Relaxed structures: In3Ga

In In3Ga, a fraction x of the In atoms was replaced by Mg. Every composition used one cell of 8 atoms with 6 of these sites, and the atoms and the lattice relaxed.

In3Ga (Fmmm), relaxed in PBEsol (VASP) (doubtful: the k-mesh, or the interpolation on it, may be too coarse):
{"group": "Fmmm", "cell": {"a": 6.59, "b": 6.6, "c": 8.704}, "sites": [["Ga", "4a", 0, 0, 0], ["In", "4b", 0, 0, 0.5], ["In", "8f", 0.25, 0.25, 0.25]]}

MgIn2Ga (F222), relaxed in PBEsol (VASP):
{"group": "F222", "cell": {"a": 6.208, "b": 6.228, "c": 9.117}, "sites": [["Ga", "4a", 0, 0, 0], ["In", "4b", 0, 0, 0.5], ["In", "4d", 0.25, 0.25, 0.75], ["Mg", "4c", 0.25, 0.25, 0.25]]}

Mg2InGa (F222), relaxed in PBEsol (VASP):
{"group": "F222", "cell": {"a": 6.04, "b": 6.074, "c": 9.032}, "sites": [["Ga", "4a", 0, 0, 0], ["In", "4c", 0.25, 0.25, 0.25], ["Mg", "4b", 0, 0, 0.5], ["Mg", "4d", 0.25, 0.25, 0.75]]}

Mg3Ga (Fmmm), relaxed in PBEsol (VASP):
{"group": "Fmmm", "cell": {"a": 6.134, "b": 6.142, "c": 8.575}, "sites": [["Ga", "4a", 0, 0, 0], ["Mg", "4b", 0, 0, 0.5], ["Mg", "8f", 0.25, 0.25, 0.25]]}
